Relaxed structures: BeZn2CdS4

In BeZn2CdS4, every S atom was replaced by Se or Te. Each began in the structure of BeZn2CdS4, and the atoms and the lattice relaxed within its symmetry.

BeZn2CdS4 (P-42m), relaxed in SCAN (GPAW):
{"group": "P-42m", "cell": {"a": 5.395, "c": 5.303}, "sites": [["Be", "1a", 0, 0, 0], ["Cd", "1d", 0.5, 0.5, 0], ["S", "4n", 0.224, 0.224, 0.2475], ["Zn", "2f", 0, 0.5, 0.5]]}

BeZn2CdSe4 (P-42m), relaxed in PBEsol (our DFT code):
{"group": "P-42m", "cell": {"a": 5.647, "c": 5.563}, "sites": [["Be", "1a", 0, 0, 0], ["Cd", "1d", 0.5, 0.5, 0], ["Se", "4n", 0.2254, 0.2254, 0.2466], ["Zn", "2f", 0, 0.5, 0.5]]}

BeZn2CdSe4 (P-42m), relaxed in SCAN (GPAW):
{"group": "P-42m", "cell": {"a": 5.667, "c": 5.582}, "sites": [["Be", "1a", 0, 0, 0], ["Cd", "1d", 0.5, 0.5, 0], ["Se", "4n", 0.2261, 0.2261, 0.2475], ["Zn", "2f", 0, 0.5, 0.5]]}

BeZn2CdTe4 (P-42m), relaxed in PBEsol (our DFT code):
{"group": "P-42m", "cell": {"a": 6.079, "c": 6.015}, "sites": [["Be", "1a", 0, 0, 0], ["Cd", "1d", 0.5, 0.5, 0], ["Te", "4n", 0.2293, 0.2293, 0.2473], ["Zn", "2f", 0, 0.5, 0.5]]}

BeZn2CdTe4 (P-42m), relaxed in SCAN (GPAW):
{"group": "P-42m", "cell": {"a": 6.094, "c": 6.032}, "sites": [["Be", "1a", 0, 0, 0], ["Cd", "1d", 0.5, 0.5, 0], ["Te", "4n", 0.2304, 0.2304, 0.2485], ["Zn", "2f", 0, 0.5, 0.5]]}

BeZn2CdSe4 (P-42m), held on the lattice of BeZn2CdS4, relaxed in r2SCAN (our DFT code):
{"group": "P-42m", "cell": {"a": 5.414, "c": 5.314}, "sites": [["Be", "1a", 0, 0, 0], ["Cd", "1d", 0.5, 0.5, 0], ["Se", "4n", 0.2235, 0.2235, 0.2464], ["Zn", "2f", 0, 0.5, 0.5]]}

BeZn2CdSe4 (P-42m), held on the lattice of BeZn2CdS4, relaxed in PBEsol (our DFT code):
{"group": "P-42m", "cell": {"a": 5.373, "c": 5.281}, "sites": [["Be", "1a", 0, 0, 0], ["Cd", "1d", 0.5, 0.5, 0], ["Se", "4n", 0.2231, 0.2231, 0.246], ["Zn", "2f", 0, 0.5, 0.5]]}

BeZn2CdSe4 (P-42m), held on the lattice of BeZn2CdS4, relaxed in SCAN (GPAW):
{"group": "P-42m", "cell": {"a": 5.395, "c": 5.303}, "sites": [["Be", "1a", 0, 0, 0], ["Cd", "1d", 0.5, 0.5, 0], ["Se", "4n", 0.224, 0.224, 0.2467], ["Zn", "2f", 0, 0.5, 0.5]]}
